Crystal record: Pd2CuIn2 (I4/mmm)

Pd2CuIn2 was derived from Au2CuIn2 (C2/m; itself made from In by substitution) by replacing Au by Pd.

VASP relaxed the cell in PBEsol, with PBE PAW potentials (Cu, Pd, In_d), a 500 eV cutoff, Gaussian smearing of 0.1 eV. A copy was also relaxed with the machine-learned potential PET-OMat-S.

Computing times, on virtual CPUs of a shared Intel Xeon server
Method | k-points | One run
PBEsol (VASP) | 11×11×4 | 5 min on 1 CPU
PET-OMat-S | n/a | under 1 s on 1 CPU
One run is the wall time to compute the 5-atom cell from scratch, at fixed geometry with those k-points, plus any analysis of its bands, orbitals and charges, which differs between methods.

The cell's proportions changed by 49% as it relaxed. A machine-learned potential finds that this structure, once disturbed, distorts and gains at least 9 meV per atom. In a related crystal, the density of states at E_F still moved on a denser k-mesh. The density of states is a broadened average over interpolated bands, and can be 20% or more from the value at the Fermi level itself.

Property | Method and value
Formation energy (eV/atom) | PBEsol gives −0.284, PET-OMat-S gives −0.275
Volume per atom (Å³) | PBEsol gives 16.49, PET-OMat-S gives 17.40
Density of states at E_F (states/eV per atom) | PBEsol gives 0.31

It has no band gap in PBEsol. r2SCAN in the program VASP has no result, as its relaxation didn't settle in 14 steps.

At 0 K, PET-OMat-S finds almost no stiffness against one strain.

data_Pd2CuIn2
_symmetry_space_group_name_H-M 'I4/mmm'
_symmetry_Int_Tables_number 139
_cell_length_a 3.394
_cell_length_b 3.394
_cell_length_c 14.316
_cell_angle_alpha 90
_cell_angle_beta 90
_cell_angle_gamma 90
loop_
_atom_site_label
_atom_site_fract_x
_atom_site_fract_y
_atom_site_fract_z
Cu1 0 0 0.5
In1 0 0 0.1067
Pd1 0 0 0.3068